Relaxed structures: WMo

One point defect at a time was put into strained WMo: Mo vacancy; Mo-on-W antisite. The perfect cell has 32 atoms. Its lattice was held, and the atoms relaxed.

WMo (P4/mmm), under +0.75% of biaxial strain in the (001) plane, relaxed in PBE (Quantum ESPRESSO):
{"group": "P4/mmm", "cell": {"a": 3.193, "c": 3.157}, "sites": [["Mo", "1a", 0, 0, 0], ["W", "1d", 0.5, 0.5, 0.5]]}

A neutral Mo vacancy in WMo (P4/mmm), under +0.75% of biaxial strain in the (001) plane, 32-atom cell, relaxed in PBE (Quantum ESPRESSO):
{"group": "I4/mmm", "cell": {"a": 9.031, "c": 12.627}, "sites": [["Mo", "2b", 0, 0, 0.5], ["Mo", "4c", 0, 0.5, 0], ["Mo", "4d", 0, 0.5, 0.25], ["Mo", "4e", 0, 0, 0.2474], ["Mo", "8f", 0.25, 0.25, 0.25], ["Mo", "8h", 0.2482, 0.2482, 0], ["W", "16n", 0, 0.2483, 0.1239], ["W", "16n", 0, 0.2495, 0.3751]]}

A neutral Mo-on-W antisite in WMo (P4/mmm), under +0.75% of biaxial strain in the (001) plane, 32-atom cell, relaxed in PBE (Quantum ESPRESSO):
{"group": "I4/mmm", "cell": {"a": 9.031, "c": 12.627}, "sites": [["Mo", "2b", 0, 0, 0.5], ["Mo", "16n", 0, 0.2498, 0.3751], ["Mo", "16n", 0, 0.25, 0.125], ["W", "2a", 0, 0, 0], ["W", "4c", 0, 0.5, 0], ["W", "4d", 0, 0.5, 0.25], ["W", "4e", 0, 0, 0.25], ["W", "8f", 0.25, 0.25, 0.25], ["W", "8h", 0.25, 0.25, 0]]}
